Relaxed structures: CH7N7O4

Hydrostatic pressure was applied to CH7N7O4. The atoms and the lattice relaxed at each pressure.

CH7N7O4 (Pc), relaxed in r2SCAN+D3(BJ)-ATM (our DFT code):
{"group": "Pc", "cell": {"a": 3.402, "b": 7.298, "c": 13.822, "beta": 94.33}, "sites": [["C", "2a", 0.3482, 0.4702, 0.1986], ["H", "2a", 0.0012, 0.2768, 0.0271], ["H", "2a", 0.0929, 0.217, 0.2026], ["H", "2a", 0.1607, 0.4197, 0.3338], ["H", "2a", 0.3886, 0.1468, 0.0546], ["H", "2a", 0.4051, 0.3736, 0.8198], ["H", "2a", 0.5482, 0.4379, 0.5735], ["H", "2a", 0.6057, 0.2858, 0.6709], ["N", "2a", 0.2401, 0.3059, 0.162], ["N", "2a", 0.2736, 0.2736, 0.063], ["N", "2a", 0.295, 0.4918, 0.7907], ["N", "2a", 0.5086, 0.4074, 0.6433], ["N", "2a", 0.7831, 0.0342, 0.8231], ["N", "2a", 0.814, 0.1905, 0.4441], ["N", "2a", 0.8938, 0.1373, 0.3519], ["O", "2a", 0.632, 0.1493, 0.8738], ["O", "2a", 0.6667, 0.0956, 0.5046], ["O", "2a", 0.8529, 0.0633, 0.7374], ["O", "2a", 0.9119, 0.3524, 0.4589]]}

CH7N7O4 (Pc), relaxed in SCAN+rVV10 (VASP):
{"group": "Pc", "cell": {"a": 3.315, "b": 7.278, "c": 13.591, "beta": 95.21}, "sites": [["C", "2a", 0.3469, 0.4709, 0.199], ["H", "2a", 0.0901, 0.2154, 0.2014], ["H", "2a", 0.1562, 0.4203, 0.3363], ["H", "2a", 0.3934, 0.1482, 0.0514], ["H", "2a", 0.4062, 0.3721, 0.8221], ["H", "2a", 0.5473, 0.4364, 0.5723], ["H", "2a", 0.6054, 0.2828, 0.6714], ["H", "2a", 0.994, 0.2797, 0.0226], ["N", "2a", 0.2411, 0.3059, 0.1612], ["N", "2a", 0.2748, 0.2753, 0.06], ["N", "2a", 0.295, 0.4917, 0.7926], ["N", "2a", 0.5053, 0.4052, 0.6431], ["N", "2a", 0.7887, 0.0347, 0.8235], ["N", "2a", 0.8133, 0.191, 0.4455], ["N", "2a", 0.9003, 0.1372, 0.3527], ["O", "2a", 0.6333, 0.1514, 0.875], ["O", "2a", 0.6617, 0.0959, 0.5075], ["O", "2a", 0.861, 0.0647, 0.736], ["O", "2a", 0.9083, 0.3557, 0.4601]]}

CH7N7O4 (Pc), relaxed in LDA (CP2K):
{"group": "Pc", "cell": {"a": 3.288, "b": 7.21, "c": 13.375, "beta": 93.44}, "sites": [["C", "2a", 0.3517, 0.4694, 0.2003], ["H", "2a", 0.0833, 0.2126, 0.2055], ["H", "2a", 0.1426, 0.4227, 0.342], ["H", "2a", 0.4009, 0.1445, 0.0487], ["H", "2a", 0.4148, 0.3689, 0.8245], ["H", "2a", 0.5705, 0.4413, 0.5699], ["H", "2a", 0.627, 0.2827, 0.6714], ["H", "2a", 0.9917, 0.2785, 0.023], ["N", "2a", 0.2407, 0.3034, 0.1623], ["N", "2a", 0.2754, 0.2729, 0.0605], ["N", "2a", 0.2951, 0.4912, 0.7954], ["N", "2a", 0.5219, 0.4079, 0.6428], ["N", "2a", 0.7788, 0.0407, 0.8208], ["N", "2a", 0.8071, 0.1862, 0.4442], ["N", "2a", 0.8982, 0.1305, 0.3504], ["O", "2a", 0.6165, 0.156, 0.8744], ["O", "2a", 0.6457, 0.0917, 0.5071], ["O", "2a", 0.8519, 0.0707, 0.7318], ["O", "2a", 0.9084, 0.3512, 0.4587]]}

CH7N7O4 (Pc), at 1.5 GPa, relaxed in HSE06+D3 (VASP):
{"group": "Pc", "cell": {"a": 3.347, "b": 7.18, "c": 13.55, "beta": 95.5}, "sites": [["C", "2a", 0.3434, 0.4692, 0.1988], ["H", "2a", 0.0876, 0.2116, 0.2006], ["H", "2a", 0.1514, 0.4184, 0.3352], ["H", "2a", 0.39, 0.1444, 0.051], ["H", "2a", 0.4016, 0.3728, 0.8224], ["H", "2a", 0.5464, 0.4395, 0.5727], ["H", "2a", 0.605, 0.2831, 0.6712], ["H", "2a", 0.994, 0.2763, 0.0219], ["N", "2a", 0.2373, 0.3026, 0.1605], ["N", "2a", 0.2693, 0.2716, 0.0604], ["N", "2a", 0.2902, 0.4928, 0.7921], ["N", "2a", 0.5033, 0.4064, 0.6431], ["N", "2a", 0.7925, 0.0355, 0.8236], ["N", "2a", 0.819, 0.1901, 0.4461], ["N", "2a", 0.8982, 0.1367, 0.3538], ["O", "2a", 0.6431, 0.1539, 0.8744], ["O", "2a", 0.6851, 0.0915, 0.5087], ["O", "2a", 0.8619, 0.0639, 0.7366], ["O", "2a", 0.903, 0.3562, 0.4605]]}

CH7N7O4 (Pc), at 1.5 GPa, relaxed in rVV10 (our DFT code):
{"group": "Pc", "cell": {"a": 3.301, "b": 7.228, "c": 13.601, "beta": 96.11}, "sites": [["C", "2a", 0.3476, 0.4672, 0.1986], ["H", "2a", 0.0866, 0.2078, 0.1997], ["H", "2a", 0.154, 0.4169, 0.3358], ["H", "2a", 0.3739, 0.14, 0.0479], ["H", "2a", 0.411, 0.3736, 0.8228], ["H", "2a", 0.5511, 0.4386, 0.5717], ["H", "2a", 0.6096, 0.2831, 0.6715], ["H", "2a", 0.973, 0.2762, 0.0219], ["N", "2a", 0.2457, 0.2984, 0.1604], ["N", "2a", 0.2632, 0.2702, 0.0577], ["N", "2a", 0.2968, 0.4946, 0.7926], ["N", "2a", 0.5046, 0.4065, 0.6424], ["N", "2a", 0.7947, 0.0361, 0.8239], ["N", "2a", 0.8181, 0.1935, 0.4482], ["N", "2a", 0.9044, 0.1396, 0.3539], ["O", "2a", 0.6412, 0.1547, 0.8756], ["O", "2a", 0.6782, 0.0945, 0.511], ["O", "2a", 0.865, 0.0652, 0.7356], ["O", "2a", 0.9038, 0.3618, 0.4623]]}

CH7N7O4 (Pc), at 1.5 GPa, relaxed in r2SCAN+D3(BJ) (our DFT code):
{"group": "Pc", "cell": {"a": 3.274, "b": 7.183, "c": 13.582, "beta": 95.99}, "sites": [["C", "2a", 0.3465, 0.4692, 0.1983], ["H", "2a", 0.0853, 0.211, 0.1998], ["H", "2a", 0.1541, 0.417, 0.3343], ["H", "2a", 0.3792, 0.1424, 0.0497], ["H", "2a", 0.4058, 0.3724, 0.8218], ["H", "2a", 0.55, 0.4369, 0.5724], ["H", "2a", 0.6081, 0.2819, 0.6716], ["H", "2a", 0.9798, 0.2785, 0.0226], ["N", "2a", 0.2439, 0.301, 0.1605], ["N", "2a", 0.2671, 0.272, 0.0591], ["N", "2a", 0.2936, 0.493, 0.7916], ["N", "2a", 0.5031, 0.4047, 0.6426], ["N", "2a", 0.7944, 0.0337, 0.8245], ["N", "2a", 0.8178, 0.1947, 0.4471], ["N", "2a", 0.9015, 0.1411, 0.354], ["O", "2a", 0.6413, 0.151, 0.8755], ["O", "2a", 0.6799, 0.0962, 0.5091], ["O", "2a", 0.8674, 0.0634, 0.7378], ["O", "2a", 0.9036, 0.3612, 0.4612]]}

CH7N7O4 (Pc), at 1.5 GPa, relaxed in r2SCAN+D3(BJ)-ATM (our DFT code):
{"group": "Pc", "cell": {"a": 3.285, "b": 7.186, "c": 13.609, "beta": 96.02}, "sites": [["C", "2a", 0.3444, 0.4698, 0.1982], ["H", "2a", 0.086, 0.2111, 0.1994], ["H", "2a", 0.1523, 0.4171, 0.3337], ["H", "2a", 0.3864, 0.1429, 0.0507], ["H", "2a", 0.4021, 0.372, 0.8215], ["H", "2a", 0.5495, 0.4365, 0.5728], ["H", "2a", 0.6061, 0.2815, 0.6719], ["H", "2a", 0.987, 0.2773, 0.022], ["N", "2a", 0.2417, 0.302, 0.1602], ["N", "2a", 0.2715, 0.272, 0.0594], ["N", "2a", 0.29, 0.4924, 0.7912], ["N", "2a", 0.501, 0.404, 0.6427], ["N", "2a", 0.7938, 0.0329, 0.8246], ["N", "2a", 0.8181, 0.195, 0.4471], ["N", "2a", 0.9013, 0.1416, 0.3542], ["O", "2a", 0.6399, 0.1502, 0.8753], ["O", "2a", 0.6837, 0.0959, 0.5092], ["O", "2a", 0.867, 0.0625, 0.7381], ["O", "2a", 0.9005, 0.3618, 0.4611]]}

CH7N7O4 (Pc), at 1.5 GPa, relaxed in SCAN+rVV10 (VASP):
{"group": "Pc", "cell": {"a": 3.225, "b": 7.143, "c": 13.486, "beta": 96.84}, "sites": [["C", "2a", 0.3454, 0.4691, 0.1984], ["H", "2a", 0.0837, 0.2081, 0.1987], ["H", "2a", 0.1512, 0.4169, 0.3348], ["H", "2a", 0.3869, 0.1401, 0.049], ["H", "2a", 0.4065, 0.3709, 0.8226], ["H", "2a", 0.5519, 0.4373, 0.5722], ["H", "2a", 0.6102, 0.2802, 0.6721], ["H", "2a", 0.9782, 0.277, 0.0196], ["N", "2a", 0.2441, 0.2998, 0.16], ["N", "2a", 0.2702, 0.2703, 0.0578], ["N", "2a", 0.2926, 0.4928, 0.7921], ["N", "2a", 0.5019, 0.4038, 0.6425], ["N", "2a", 0.7938, 0.0322, 0.8247], ["N", "2a", 0.8174, 0.1964, 0.4481], ["N", "2a", 0.9014, 0.1432, 0.3546], ["O", "2a", 0.6367, 0.1516, 0.8758], ["O", "2a", 0.6833, 0.0961, 0.5115], ["O", "2a", 0.8684, 0.0623, 0.7369], ["O", "2a", 0.8985, 0.3659, 0.4621]]}

CH7N7O4 (Pc), at 1.5 GPa, relaxed in LDA (CP2K):
{"group": "Pc", "cell": {"a": 3.204, "b": 7.063, "c": 13.262, "beta": 95.74}, "sites": [["C", "2a", 0.3467, 0.4671, 0.1994], ["H", "2a", 0.0764, 0.2024, 0.2003], ["H", "2a", 0.131, 0.4196, 0.3395], ["H", "2a", 0.3974, 0.1381, 0.0451], ["H", "2a", 0.4126, 0.368, 0.8249], ["H", "2a", 0.5725, 0.442, 0.5703], ["H", "2a", 0.6263, 0.2794, 0.6729], ["H", "2a", 0.977, 0.2765, 0.0177], ["N", "2a", 0.2415, 0.2966, 0.1599], ["N", "2a", 0.2716, 0.2692, 0.057], ["N", "2a", 0.2917, 0.4934, 0.7948], ["N", "2a", 0.5125, 0.4059, 0.6425], ["N", "2a", 0.7906, 0.0366, 0.8234], ["N", "2a", 0.8127, 0.1939, 0.4482], ["N", "2a", 0.9072, 0.1381, 0.3545], ["O", "2a", 0.626, 0.1552, 0.8757], ["O", "2a", 0.6649, 0.0942, 0.5117], ["O", "2a", 0.8657, 0.0666, 0.7341], ["O", "2a", 0.8979, 0.3644, 0.462]]}

CH7N7O4 (Pc), at 3 GPa, relaxed in HSE06+D3 (VASP):
{"group": "Pc", "cell": {"a": 3.27, "b": 7.025, "c": 13.508, "beta": 97.17}, "sites": [["C", "2a", 0.3353, 0.4717, 0.1974], ["H", "2a", 0.0866, 0.2051, 0.1968], ["H", "2a", 0.1405, 0.4153, 0.3316], ["H", "2a", 0.388, 0.368, 0.8219], ["H", "2a", 0.403, 0.1383, 0.0511], ["H", "2a", 0.553, 0.4364, 0.5739], ["H", "2a", 0.5999, 0.2748, 0.6722], ["H", "2a", 0.9993, 0.2739, 0.0176], ["N", "2a", 0.2397, 0.3, 0.1586], ["N", "2a", 0.2728, 0.4896, 0.79], ["N", "2a", 0.2806, 0.2689, 0.0588], ["N", "2a", 0.4891, 0.3989, 0.6422], ["N", "2a", 0.8, 0.0291, 0.8258], ["N", "2a", 0.822, 0.1995, 0.4493], ["N", "2a", 0.9046, 0.1464, 0.357], ["O", "2a", 0.6462, 0.1504, 0.8754], ["O", "2a", 0.7155, 0.0943, 0.5133], ["O", "2a", 0.8706, 0.0576, 0.7388], ["O", "2a", 0.8755, 0.3721, 0.4618]]}

CH7N7O4 (Pc), at 3 GPa, relaxed in rVV10 (our DFT code):
{"group": "Pc", "cell": {"a": 3.252, "b": 7.007, "c": 13.624, "beta": 98.67}, "sites": [["C", "2a", 0.3283, 0.4728, 0.1959], ["H", "2a", 0.001, 0.268, 0.0148], ["H", "2a", 0.0848, 0.1998, 0.1939], ["H", "2a", 0.1363, 0.4133, 0.329], ["H", "2a", 0.3778, 0.364, 0.8207], ["H", "2a", 0.4087, 0.131, 0.0516], ["H", "2a", 0.5556, 0.4335, 0.5743], ["H", "2a", 0.5936, 0.2701, 0.6727], ["N", "2a", 0.2455, 0.2965, 0.1578], ["N", "2a", 0.2611, 0.4874, 0.7879], ["N", "2a", 0.2906, 0.2653, 0.0571], ["N", "2a", 0.473, 0.3937, 0.6406], ["N", "2a", 0.8047, 0.0256, 0.8274], ["N", "2a", 0.8274, 0.2072, 0.4529], ["N", "2a", 0.9177, 0.1536, 0.3593], ["O", "2a", 0.6425, 0.1476, 0.8765], ["O", "2a", 0.7496, 0.0972, 0.519], ["O", "2a", 0.8504, 0.3851, 0.4626], ["O", "2a", 0.8737, 0.0548, 0.7396]]}

CH7N7O4 (Pc), at 3 GPa, relaxed in r2SCAN+D3(BJ) (our DFT code):
{"group": "Pc", "cell": {"a": 3.213, "b": 7.02, "c": 13.519, "beta": 97.92}, "sites": [["C", "2a", 0.3287, 0.4751, 0.1964], ["H", "2a", 0.084, 0.2058, 0.1958], ["H", "2a", 0.1392, 0.4163, 0.3305], ["H", "2a", 0.3828, 0.3643, 0.8211], ["H", "2a", 0.4066, 0.1367, 0.0527], ["H", "2a", 0.5538, 0.4318, 0.574], ["H", "2a", 0.5966, 0.2713, 0.6728], ["H", "2a", 0.9989, 0.2721, 0.0163], ["N", "2a", 0.2398, 0.3014, 0.1583], ["N", "2a", 0.2624, 0.4856, 0.7887], ["N", "2a", 0.287, 0.2692, 0.0582], ["N", "2a", 0.4755, 0.3932, 0.6409], ["N", "2a", 0.8062, 0.0263, 0.8268], ["N", "2a", 0.8253, 0.2047, 0.4506], ["N", "2a", 0.9129, 0.1515, 0.3575], ["O", "2a", 0.6468, 0.1463, 0.8762], ["O", "2a", 0.7337, 0.0977, 0.5154], ["O", "2a", 0.8626, 0.379, 0.4614], ["O", "2a", 0.8795, 0.0561, 0.74]]}

CH7N7O4 (Pc), at 3 GPa, relaxed in r2SCAN+D3(BJ)-ATM (our DFT code):
{"group": "Pc", "cell": {"a": 3.215, "b": 7.049, "c": 13.524, "beta": 97.66}, "sites": [["C", "2a", 0.3314, 0.4738, 0.1968], ["H", "2a", 0.0843, 0.2062, 0.1961], ["H", "2a", 0.1393, 0.4159, 0.3311], ["H", "2a", 0.3876, 0.3668, 0.8216], ["H", "2a", 0.4053, 0.1381, 0.0521], ["H", "2a", 0.5535, 0.4323, 0.5738], ["H", "2a", 0.5982, 0.2729, 0.6729], ["H", "2a", 0.9969, 0.2727, 0.0166], ["N", "2a", 0.239, 0.3016, 0.1583], ["N", "2a", 0.2684, 0.4878, 0.7894], ["N", "2a", 0.2849, 0.2699, 0.0581], ["N", "2a", 0.481, 0.3952, 0.6415], ["N", "2a", 0.8036, 0.0276, 0.8264], ["N", "2a", 0.8234, 0.2029, 0.4501], ["N", "2a", 0.9102, 0.1496, 0.357], ["O", "2a", 0.6454, 0.1474, 0.876], ["O", "2a", 0.7228, 0.0972, 0.5145], ["O", "2a", 0.8699, 0.376, 0.4615], ["O", "2a", 0.8773, 0.0572, 0.7396]]}

CH7N7O4 (Pc), at 3 GPa, relaxed in LDA (CP2K):
{"group": "Pc", "cell": {"a": 3.149, "b": 6.914, "c": 13.251, "beta": 97.67}, "sites": [["C", "2a", 0.3376, 0.4686, 0.1978], ["H", "2a", 0.0733, 0.1947, 0.196], ["H", "2a", 0.1228, 0.4145, 0.3349], ["H", "2a", 0.3985, 0.3639, 0.8244], ["H", "2a", 0.4125, 0.1313, 0.046], ["H", "2a", 0.5704, 0.4406, 0.5711], ["H", "2a", 0.6192, 0.2725, 0.6734], ["H", "2a", 0.9832, 0.2711, 0.013], ["N", "2a", 0.2411, 0.2931, 0.1579], ["N", "2a", 0.2773, 0.4915, 0.7924], ["N", "2a", 0.2818, 0.2652, 0.0558], ["N", "2a", 0.4968, 0.4001, 0.6414], ["N", "2a", 0.7964, 0.0305, 0.8259], ["N", "2a", 0.82, 0.2027, 0.4516], ["N", "2a", 0.9143, 0.147, 0.3582], ["O", "2a", 0.629, 0.152, 0.8769], ["O", "2a", 0.7021, 0.0965, 0.5168], ["O", "2a", 0.8691, 0.0605, 0.7368], ["O", "2a", 0.877, 0.3795, 0.4633]]}

CH7N7O4 (Pc), at 4.5 GPa, relaxed in HSE06+D3 (VASP):
{"group": "Pc", "cell": {"a": 3.215, "b": 6.948, "c": 13.394, "beta": 98.02}, "sites": [["C", "2a", 0.3301, 0.4731, 0.1971], ["H", "2a", 0.0024, 0.2725, 0.0142], ["H", "2a", 0.0848, 0.2017, 0.195], ["H", "2a", 0.133, 0.414, 0.3312], ["H", "2a", 0.3832, 0.3663, 0.8231], ["H", "2a", 0.4145, 0.1373, 0.0504], ["H", "2a", 0.5515, 0.4346, 0.5737], ["H", "2a", 0.5953, 0.2699, 0.6724], ["N", "2a", 0.2396, 0.2991, 0.1576], ["N", "2a", 0.264, 0.4884, 0.79], ["N", "2a", 0.2872, 0.2687, 0.0575], ["N", "2a", 0.4807, 0.395, 0.6417], ["N", "2a", 0.8045, 0.0272, 0.8266], ["N", "2a", 0.8244, 0.2029, 0.4509], ["N", "2a", 0.9102, 0.1495, 0.3585], ["O", "2a", 0.6476, 0.1497, 0.876], ["O", "2a", 0.7331, 0.095, 0.5164], ["O", "2a", 0.8613, 0.3785, 0.4621], ["O", "2a", 0.8748, 0.0558, 0.739]]}

CH7N7O4 (Pc), at 4.5 GPa, relaxed in rVV10 (our DFT code):
{"group": "Pc", "cell": {"a": 3.198, "b": 6.94, "c": 13.513, "beta": 99.42}, "sites": [["C", "2a", 0.3215, 0.4752, 0.1956], ["H", "2a", 0.0049, 0.2678, 0.0128], ["H", "2a", 0.0854, 0.1973, 0.1931], ["H", "2a", 0.1315, 0.4137, 0.3293], ["H", "2a", 0.3688, 0.3599, 0.8211], ["H", "2a", 0.4184, 0.1294, 0.0519], ["H", "2a", 0.5529, 0.4313, 0.5741], ["H", "2a", 0.5844, 0.2646, 0.6723], ["N", "2a", 0.2486, 0.4841, 0.7877], ["N", "2a", 0.2489, 0.2959, 0.1578], ["N", "2a", 0.2989, 0.2651, 0.0567], ["N", "2a", 0.4604, 0.3891, 0.6395], ["N", "2a", 0.8118, 0.0241, 0.8278], ["N", "2a", 0.8301, 0.2098, 0.4538], ["N", "2a", 0.9248, 0.1563, 0.36], ["O", "2a", 0.6488, 0.1472, 0.8772], ["O", "2a", 0.7694, 0.0978, 0.5214], ["O", "2a", 0.8338, 0.3898, 0.4623], ["O", "2a", 0.8789, 0.0537, 0.7392]]}

CH7N7O4 (Pc), at 4.5 GPa, relaxed in r2SCAN+D3(BJ) (our DFT code):
{"group": "Pc", "cell": {"a": 3.163, "b": 6.933, "c": 13.42, "beta": 98.81}, "sites": [["C", "2a", 0.3212, 0.4776, 0.1958], ["H", "2a", 0.0039, 0.2701, 0.0139], ["H", "2a", 0.0842, 0.2028, 0.1946], ["H", "2a", 0.1341, 0.4158, 0.3299], ["H", "2a", 0.3736, 0.3603, 0.8214], ["H", "2a", 0.4187, 0.1341, 0.053], ["H", "2a", 0.5524, 0.4294, 0.574], ["H", "2a", 0.5879, 0.2652, 0.6725], ["N", "2a", 0.2429, 0.3005, 0.1579], ["N", "2a", 0.2479, 0.4822, 0.7879], ["N", "2a", 0.2961, 0.2682, 0.0576], ["N", "2a", 0.4618, 0.3879, 0.6397], ["N", "2a", 0.8128, 0.0241, 0.8275], ["N", "2a", 0.8283, 0.2086, 0.4521], ["N", "2a", 0.9207, 0.1553, 0.3589], ["O", "2a", 0.652, 0.1457, 0.8769], ["O", "2a", 0.7571, 0.0987, 0.5186], ["O", "2a", 0.8423, 0.3858, 0.4613], ["O", "2a", 0.8845, 0.054, 0.7401]]}

CH7N7O4 (Pc), at 4.5 GPa, relaxed in r2SCAN+D3(BJ)-ATM (our DFT code):
{"group": "Pc", "cell": {"a": 3.166, "b": 6.945, "c": 13.443, "beta": 98.67}, "sites": [["C", "2a", 0.3225, 0.4771, 0.1959], ["H", "2a", 0.0015, 0.2705, 0.0144], ["H", "2a", 0.0842, 0.2031, 0.1948], ["H", "2a", 0.1355, 0.4155, 0.3299], ["H", "2a", 0.3761, 0.3612, 0.8213], ["H", "2a", 0.4158, 0.1344, 0.0529], ["H", "2a", 0.5523, 0.4299, 0.5739], ["H", "2a", 0.5896, 0.2662, 0.6725], ["N", "2a", 0.2425, 0.3005, 0.1579], ["N", "2a", 0.2509, 0.4829, 0.788], ["N", "2a", 0.2938, 0.2683, 0.0576], ["N", "2a", 0.4643, 0.3888, 0.6399], ["N", "2a", 0.8118, 0.0245, 0.8275], ["N", "2a", 0.8281, 0.208, 0.4519], ["N", "2a", 0.9191, 0.1548, 0.3587], ["O", "2a", 0.6512, 0.1458, 0.8769], ["O", "2a", 0.7545, 0.0984, 0.5181], ["O", "2a", 0.8448, 0.3849, 0.4613], ["O", "2a", 0.8839, 0.0544, 0.7402]]}

CH7N7O4 (Pc), at 4.5 GPa, relaxed in SCAN+rVV10 (VASP):
{"group": "Pc", "cell": {"a": 3.129, "b": 6.922, "c": 13.323, "beta": 99.12}, "sites": [["C", "2a", 0.3231, 0.4766, 0.1963], ["H", "2a", 0.0794, 0.2015, 0.194], ["H", "2a", 0.129, 0.4166, 0.331], ["H", "2a", 0.3754, 0.3594, 0.8223], ["H", "2a", 0.4187, 0.1336, 0.0512], ["H", "2a", 0.554, 0.4311, 0.5733], ["H", "2a", 0.5921, 0.2652, 0.6726], ["H", "2a", 0.9972, 0.2715, 0.0122], ["N", "2a", 0.2437, 0.2993, 0.1579], ["N", "2a", 0.2528, 0.4831, 0.7891], ["N", "2a", 0.2945, 0.268, 0.0563], ["N", "2a", 0.4668, 0.3893, 0.6399], ["N", "2a", 0.8114, 0.0242, 0.8274], ["N", "2a", 0.8301, 0.208, 0.4527], ["N", "2a", 0.9248, 0.1545, 0.3592], ["O", "2a", 0.6456, 0.1468, 0.8773], ["O", "2a", 0.7557, 0.0981, 0.5205], ["O", "2a", 0.8451, 0.387, 0.4618], ["O", "2a", 0.8828, 0.0548, 0.7386]]}

CH7N7O4 (Pc), at 4.5 GPa, relaxed in LDA (CP2K):
{"group": "Pc", "cell": {"a": 3.123, "b": 6.74, "c": 13.281, "beta": 99.37}, "sites": [["C", "2a", 0.3206, 0.4723, 0.1953], ["H", "2a", 0.0769, 0.1861, 0.192], ["H", "2a", 0.1141, 0.4072, 0.3291], ["H", "2a", 0.3811, 0.3599, 0.8232], ["H", "2a", 0.4385, 0.1265, 0.0482], ["H", "2a", 0.5638, 0.4375, 0.5723], ["H", "2a", 0.6045, 0.2632, 0.6736], ["H", "2a", 0.9988, 0.2632, 0.0082], ["N", "2a", 0.2385, 0.291, 0.1554], ["N", "2a", 0.2497, 0.4874, 0.7884], ["N", "2a", 0.2968, 0.2625, 0.055], ["N", "2a", 0.4688, 0.3906, 0.6392], ["N", "2a", 0.8066, 0.0248, 0.8291], ["N", "2a", 0.8287, 0.211, 0.4557], ["N", "2a", 0.9289, 0.1556, 0.363], ["O", "2a", 0.6337, 0.149, 0.8783], ["O", "2a", 0.762, 0.0971, 0.5235], ["O", "2a", 0.8338, 0.394, 0.4638], ["O", "2a", 0.8765, 0.055, 0.7402]]}
